Relaxed structures: AgAsO3

In AgAsO3, a fraction x of the As atoms was replaced by Nb. Every composition used one cell of 10 atoms with 2 of these sites, and the atoms and the lattice relaxed.

AgAsO3 (R-3c), relaxed in r2SCAN (VASP):
{"group": "R-3c", "cell": {"a": 5.719, "c": 15.885}, "sites": [["Ag", "6b", 0, 0, 0], ["As", "6a", 0, 0, 0.25], ["O", "18e", 0, 0.2901, 0.25]]}

AgAsO3 (R-3c), relaxed in PBEsol (VASP):
{"group": "R-3c", "cell": {"a": 5.657, "c": 15.597}, "sites": [["Ag", "6b", 0, 0, 0], ["As", "6a", 0, 0, 0.25], ["O", "18e", 0, 0.2972, 0.75]]}

Ag2NbAsO6 (R32), unstable to distortion according to a learned potential, relaxed in PBEsol (VASP):
{"group": "R32", "cell": {"a": 5.838, "c": 13.978}, "sites": [["Ag", "6c", 0, 0, 0.2536], ["As", "3b", 0, 0, 0.5], ["Nb", "3a", 0, 0, 0], ["O", "9d", 0, 0.3103, 0], ["O", "9e", 0, 0.709, 0.5]]}

AgNbO3 (R-3c), unstable to distortion according to a learned potential, relaxed in r2SCAN (VASP):
{"group": "R-3c", "cell": {"a": 6.027, "c": 12.905}, "sites": [["Ag", "6b", 0, 0, 0], ["Nb", "6a", 0, 0, 0.25], ["O", "18e", 0, 0.3027, 0.25]]}

AgNbO3 (R-3c), unstable to distortion according to a learned potential, relaxed in PBEsol (VASP):
{"group": "R-3c", "cell": {"a": 5.995, "c": 12.481}, "sites": [["Ag", "6b", 0, 0, 0], ["Nb", "6a", 0, 0, 0.25], ["O", "18e", 0, 0.3054, 0.25]]}
